CdZn3TeS3 (Amm2)

CdZn3TeS3 was built from MgZn3S4 (Amm2; itself made from ZnS by substitution) by replacing Mg by Cd, then replacing 25% of the S by Te in an ordered pattern.

The geometry is from r2SCAN (our DFT code, 500 eV cutoff) under symmetry constraints. Single-point runs followed with the hybrid HSE06 (VASP). Values from PBEsol (our DFT code) follow a separate relaxation.

Computing times, on virtual CPUs of a shared AMD EPYC server
Method | k-points | One run
r2SCAN (our DFT code) | 6×4×4 | 48 s on 1 CPU
PBEsol (our DFT code) | 6×4×4 | 31 s on 1 CPU
HSE06 (VASP) | 4×2×2 | not given
One run is the wall time to compute the 8-atom cell from scratch, at fixed geometry with those k-points, plus any analysis of its bands, orbitals and charges, which differs between methods.

Spin-orbit coupling is left out of the properties listed below, though the crystal holds Te. The formation energy's elemental references include the S8 molecule.

Property | r2SCAN | HSE06 | PBEsol
Band gap (eV) | 0.53 | 1.03 | 0.05
Formation energy (eV/atom) | −0.745 | n/a | −0.585
Volume per atom (Å³) | 23.13 | n/a | 22.60
Bulk modulus (GPa) | n/a | n/a | 62
Harmonic-mean electron mass (m_e) | 0.163 | n/a | n/a

In r2SCAN the gap is direct; the valence edge is mainly Te p; the conduction edge is mainly Zn s and S s. The force field Stillinger-Weber disagrees on the bulk modulus, giving 82 GPa.

At 0 K, PBEsol finds no imaginary vibration at the zone centre. Its r2SCAN energy of mixing from CdZn3S4 and CdZn3Te4 in the Amm2 structure is +90 meV/atom.

{"space_group": "Amm2 (No. 38)", "abc_angstrom": [3.999, 8.134, 11.378], "angles": [90, 90, 90], "sites": [["Cd", "2b", 0.5, 0, 0.525], ["Te", "2a", 0, 0, 0.3653], ["S", "4e", 0.5, 0.2317, 0.1298], ["S", "2a", 0, 0, 0.8696], ["Zn", "4d", 0, 0.2638, 0.2426], ["Zn", "2b", 0.5, 0, 0.9952]]}